Relaxed structures: La2Ru2GeSi

One point defect at a time was put into La2Ru2GeSi: Ge-on-Si antisite; Ru vacancy; Ru interstitial. The perfect cell has 24 atoms. Its lattice was held, and the atoms relaxed.

A neutral Ge-on-Si antisite in La2Ru2GeSi (P4mm), 24-atom cell, relaxed in r2SCAN:
{"group": "I4mm", "cell": {"a": 8.581, "c": 14.267}, "sites": [["Ge", "2a", 0, 0, 0.3143], ["Ge", "8c", 0.2496, 0.2496, 0.4966], ["La", "2a", 0, 0, 0.0623], ["La", "2a", 0, 0, 0.5607], ["La", "4b", 0, 0.5, 0.0624], ["La", "8c", 0.2478, 0.2478, 0.7515], ["Ru", "8d", 0, 0.2499, 0.9055], ["Ru", "8d", 0, 0.2517, 0.4052], ["Si", "2a", 0, 0, 0.8261], ["Si", "4b", 0, 0.5, 0.3256]]}

A neutral Ge-on-Si antisite in La2Ru2GeSi (P4mm), 24-atom cell, relaxed in PBEsol:
{"group": "I4mm", "cell": {"a": 8.495, "c": 14.028}, "sites": [["Ge", "2a", 0, 0, 0.3122], ["Ge", "8c", 0.2496, 0.2496, 0.4988], ["La", "2a", 0, 0, 0.0642], ["La", "2a", 0, 0, 0.5634], ["La", "4b", 0, 0.5, 0.0648], ["La", "8c", 0.2479, 0.2479, 0.7493], ["Ru", "8d", 0, 0.25, 0.9054], ["Ru", "8d", 0, 0.2514, 0.4053], ["Si", "2a", 0, 0, 0.8236], ["Si", "4b", 0, 0.5, 0.3231]]}

A neutral Ru vacancy in La2Ru2GeSi (P4mm), 24-atom cell, relaxed in r2SCAN:
{"group": "Imm2", "cell": {"a": 8.581, "b": 8.581, "c": 14.267}, "sites": [["Ge", "4d", 0, 0.2513, 0.7495], ["Ge", "4d", 0, 0.2559, 0.2391], ["La", "4c", 0.2447, 0.5, 0.3091], ["La", "4c", 0.2483, 0, 0.3129], ["La", "4d", 0, 0.2511, 0.4989], ["La", "4d", 0, 0.2586, 0.0072], ["Ru", "2a", 0, 0, 0.1563], ["Ru", "2a", 0, 0, 0.6552], ["Ru", "2b", 0, 0.5, 0.6543], ["Ru", "8e", 0.2462, 0.2521, 0.6543], ["Si", "4c", 0.2477, 0, 0.5791], ["Si", "4c", 0.2492, 0.5, 0.5726]]}

A neutral Ru vacancy in La2Ru2GeSi (P4mm), 24-atom cell, relaxed in PBEsol:
{"group": "Imm2", "cell": {"a": 8.495, "b": 8.495, "c": 14.028}, "sites": [["Ge", "4d", 0, 0.2511, 0.7518], ["Ge", "4d", 0, 0.2618, 0.2391], ["La", "4c", 0.2462, 0.5, 0.3134], ["La", "4c", 0.2469, 0, 0.3144], ["La", "4d", 0, 0.2502, 0.4974], ["La", "4d", 0, 0.2576, 0.0034], ["Ru", "2a", 0, 0, 0.1575], ["Ru", "2a", 0, 0, 0.6545], ["Ru", "2b", 0, 0.5, 0.654], ["Ru", "8e", 0.2458, 0.2527, 0.6544], ["Si", "4c", 0.2472, 0.5, 0.0788], ["Si", "4c", 0.2499, 0, 0.0698]]}

A neutral Ru interstitial in La2Ru2GeSi (P4mm), 24-atom cell, relaxed in r2SCAN:
25
Lattice="0 -8.5809 0 -8.5809 0 0 4.2905 -4.2905 -7.1336" pbc="T T T"
La 0 -8.254 -7.02
La 0 -4.618 -7.02
Ru 0 -10.726 -6.54
La -2.133 -10.726 -4.474
La 2.133 -10.726 -4.474
La -2.175 -6.436 -4.367
La 2.175 -6.436 -4.367
Ge -4.29 -8.569 -3.506
Ge -4.29 -4.302 -3.506
Ge 0 -8.479 -3.442
Ge 0 -4.392 -3.442
Ru -4.29 -6.436 -2.256
Ru -4.29 -2.145 -2.265
Ru 0 -2.145 -2.296
Ru -6.436 -8.565 -2.195
Ru -2.145 -8.565 -2.195
Ru -6.436 -4.307 -2.195
Ru -2.145 -4.307 -2.195
Ru 0 -6.436 -1.915
Si -6.483 -2.145 -1.154
Si -2.098 -2.145 -1.154
Si -6.301 -6.436 -0.969
Si -2.28 -6.436 -0.969
La 0 -4.229 -0.002
La 0 -0.061 -0.002

A neutral Ru interstitial in La2Ru2GeSi (P4mm), 24-atom cell, relaxed in PBEsol:
25
Lattice="0 -8.4945 0 -8.4945 0 0 4.2473 -4.2473 -7.0138" pbc="T T T"
La -4.247 -8.435 -6.991
La -4.247 -4.307 -6.991
La 0 -8.163 -6.904
La 0 -4.579 -6.904
Ru 0 -10.618 -6.348
La -2.155 -10.618 -4.408
La 2.155 -10.618 -4.408
La -2.157 -6.371 -4.339
La 2.157 -6.371 -4.339
Ge -4.247 -8.464 -3.466
Ge -4.247 -4.277 -3.466
Ge 0 -8.392 -3.441
Ge 0 -4.349 -3.441
Ru 0 -2.124 -2.293
Ru -6.376 -8.474 -2.158
Ru -2.119 -8.474 -2.158
Ru -4.247 -6.371 -2.179
Ru -6.376 -4.268 -2.158
Ru -2.119 -4.268 -2.158
Ru -4.247 -2.124 -2.226
Ru 0 -6.371 -1.9
Si -6.436 -2.124 -1.104
Si -2.059 -2.124 -1.104
Si -6.248 -6.371 -0.911
Si -2.246 -6.371 -0.911
